Relaxed structures: Sr4Cr3O10

The amount of S in Sr4Cr3O10 was varied, by putting it in place of one O atom (site 4 of 4) in cells of 34 and 17 atoms. In each cell the atoms and the lattice relaxed.

Sr4Cr3O10 (I4/mmm), spin-polarized, not the ground state, relaxed in r2SCAN:
{"group": "I4/mmm", "cell": {"a": 3.788, "c": 28.07}, "sites": [["Cr", "2a", 0, 0, 0], ["Cr", "4e", 0, 0, 0.1394], ["O", "4c", 0, 0.5, 0], ["O", "4e", 0, 0, 0.0685], ["O", "4e", 0, 0, 0.2083], ["O", "8g", 0, 0.5, 0.1383], ["Sr", "4e", 0, 0, 0.2974], ["Sr", "4e", 0, 0, 0.4314]]}

Sr4Cr3O10 (I4/mmm), spin-polarized, not the ground state, relaxed in PBEsol:
{"group": "I4/mmm", "cell": {"a": 3.766, "c": 27.836}, "sites": [["Cr", "2a", 0, 0, 0], ["Cr", "4e", 0, 0, 0.1396], ["O", "4c", 0, 0.5, 0], ["O", "4e", 0, 0, 0.0687], ["O", "4e", 0, 0, 0.2085], ["O", "8g", 0, 0.5, 0.1384], ["Sr", "4e", 0, 0, 0.2976], ["Sr", "4e", 0, 0, 0.4314]]}

S substituting for O (site 4 of 4) in Sr4Cr3O10 (I4/mmm), 5% S, spin-polarized, not the ground state, relaxed in r2SCAN:
34
Lattice="-3.8038 4.0012 0 -3.8049 -4.0024 0 1.9025 2.0012 13.9184" pbc="T T T"
O -3.804 2 0.015
Sr -2.011 -2.001 1.669
Sr -1.793 2 1.669
O -3.812 -0.155 1.751
O 0.008 0.155 1.751
S -3.804 2 3.61
O -3.805 -2.002 3.809
Cr -3.806 -0.169 4.005
O -5.707 -0.001 3.957
O -1.902 0 3.951
Cr 0.001 0.169 4.005
Sr -1.93 -2 5.753
Sr -1.874 1.999 5.753
O -3.804 -0.142 5.893
O -0.001 0.142 5.893
O -5.677 2.018 8.193
O -1.931 1.983 8.193
Sr -3.797 -0.004 8.411
Sr -0.007 0.003 8.411
Cr -5.704 1.997 10.09
O -3.804 2 10.134
Cr -1.905 2.004 10.09
O 0 2.001 10.095
O -1.902 4.002 10.085
O -1.902 0 10.15
Sr -3.803 -0.002 11.985
Sr -0.001 0.001 11.985
O -5.72 1.938 12.007
O -1.888 2.063 12.007
O -1.902 0 13.722
O -3.804 2 13.826
O 0 2.001 13.847
Cr -1.902 2.018 13.866
Cr -1.901 5.985 13.866

S substituting for O (site 4 of 4) in Sr4Cr3O10 (I4/mmm), 5% S, spin-polarized, not the ground state, relaxed in PBEsol:
34
Lattice="-3.7537 3.9527 0 -3.7547 -3.9537 0 1.8773 1.9769 13.9058" pbc="T T T"
O -3.754 1.976 0.044
Sr -1.988 -1.977 1.691
Sr -1.766 1.976 1.691
O -3.757 -0.174 1.808
O 0.003 0.174 1.808
S -3.754 1.976 3.602
O -3.754 -1.977 3.844
Cr -3.755 -0.157 3.995
O -5.631 -0.001 3.963
O -1.877 0 3.967
Cr 0.001 0.156 3.995
Sr -1.898 -1.976 5.738
Sr -1.856 1.975 5.738
O -3.758 -0.113 5.876
O 0.004 0.113 5.876
O -1.854 -1.949 8.159
O -1.9 1.949 8.159
Sr -3.743 -0.003 8.373
Sr -0.011 0.003 8.373
O -1.877 3.953 10.036
O -1.877 0 10.132
Cr -5.629 1.97 10.069
O -3.754 1.976 10.096
Cr -1.879 1.982 10.069
O 0 1.977 10.065
Sr -3.755 -0.002 11.975
Sr 0.001 0.001 11.975
O -5.641 1.895 11.978
O -1.867 2.057 11.978
O -1.877 0 13.705
O -3.754 1.976 13.838
O 0 1.977 13.85
Cr -1.877 1.993 13.872
Cr -1.877 5.913 13.872

S substituting for O (site 4 of 4) in Sr4Cr3O10 (I4/mmm), 10% S, spin-polarized, not the ground state, relaxed in r2SCAN:
17
Lattice="0 -3.8687 0 -3.8172 0 -0.0208 1.8197 -1.9344 -15.498" pbc="T T T"
Sr -0.153 -3.863 -14.108
O -2.062 -1.928 -14.135
S -2.096 -3.863 -11.519
Cr -1.786 -1.928 -10.407
O -0.073 -1.928 -10.312
Sr 0.035 -3.863 -8.601
O -1.985 -1.928 -8.558
O -0.023 -3.863 -6.218
Sr -1.932 -1.928 -5.946
O -1.942 -3.863 -4.249
Cr -0.034 -3.863 -4.231
O -0.032 -1.928 -4.235
O -0.043 -3.863 -2.315
Sr -1.953 -1.928 -2.305
O -1.962 -3.863 -0.446
Cr -0.054 -3.863 -0.392
O -0.054 -1.928 -0.426

S substituting for O (site 4 of 4) in Sr4Cr3O10 (I4/mmm), 10% S, spin-polarized, not the ground state, relaxed in PBEsol:
17
Lattice="0 -3.7664 0 -3.7233 0 -0.0103 1.8193 -1.8832 -15.7927" pbc="T T T"
O -1.942 -1.877 -14.367
Sr -0.08 -3.761 -14.294
S -1.967 -3.761 -11.764
Cr -1.818 -1.877 -10.567
O -0.035 -1.877 -10.466
Sr 0.006 -3.761 -8.736
O -1.899 -1.877 -8.669
O -0.017 -3.761 -6.336
Sr -1.879 -1.877 -6.102
O -1.884 -3.761 -4.358
Cr -0.023 -3.761 -4.322
O -0.022 -1.877 -4.348
O -0.028 -3.761 -2.425
Sr -1.89 -1.877 -2.357
O -1.895 -3.761 -0.45
Cr -0.034 -3.761 -0.371
O -0.034 -1.877 -0.449
